Crystal record: RePd5Ge (P4/mmm)

RePd5Ge was built from MnPd5Si (P4/mmm) by replacing Mn by Re, then replacing Si by Ge.

We optimised the atoms and lattice with plane-wave r2SCAN in VASP, keeping the symmetry. For comparison we relaxed it with PBEsol (VASP) and the machine-learned potential PET-OMat-S.

Computing times, on virtual CPUs of a shared Intel Xeon server
Method | k-points | One run
r2SCAN (VASP) | 10×10×6 | 2.4 min on 6 CPUs
PBEsol (VASP) | 10×10×6 | 2 min on 2 CPUs
PET-OMat-S | n/a | under 1 s on 1 CPU
One run is the wall time to compute the 7-atom cell from scratch, at fixed geometry with those k-points, plus any analysis of its bands, orbitals and charges, which differs between methods.

The density of states is a broadened average over interpolated bands, and can be 20% or more from the value at the Fermi level itself. A review of the runs doubts the volume per atom, density of states and formation energy from r2SCAN (VASP), as the run may have ended in a false, metastable or unconverged electronic or spin state.

data_RePd5Ge
_symmetry_space_group_name_H-M 'P4/mmm'
_symmetry_Int_Tables_number 123
_cell_length_a 3.908
_cell_length_b 3.908
_cell_length_c 7.075
_cell_angle_alpha 90
_cell_angle_beta 90
_cell_angle_gamma 90
loop_
_atom_site_label
_atom_site_fract_x
_atom_site_fract_y
_atom_site_fract_z
Ge1 0.5 0.5 0.5
Re1 0 0 0
Pd1 0.5 0.5 0
Pd2 0 0.5 0.2756

Formation energy (eV/atom): r2SCAN gives −0.019, PBEsol gives −0.052, PET-OMat-S gives −0.068
Volume per atom (Å³): r2SCAN gives 15.43, PBEsol gives 15.13, PET-OMat-S gives 15.77
Bulk modulus (GPa): PET-OMat-S gives 174
Density of states at E_F (states/eV per atom): r2SCAN gives 0.98, PBEsol gives 1.07

It has no band gap in r2SCAN, and the states at the Fermi level are mainly Pd d and Re d.

At 0 K, PET-OMat-S finds no imaginary vibration in a supercell of 28 atoms.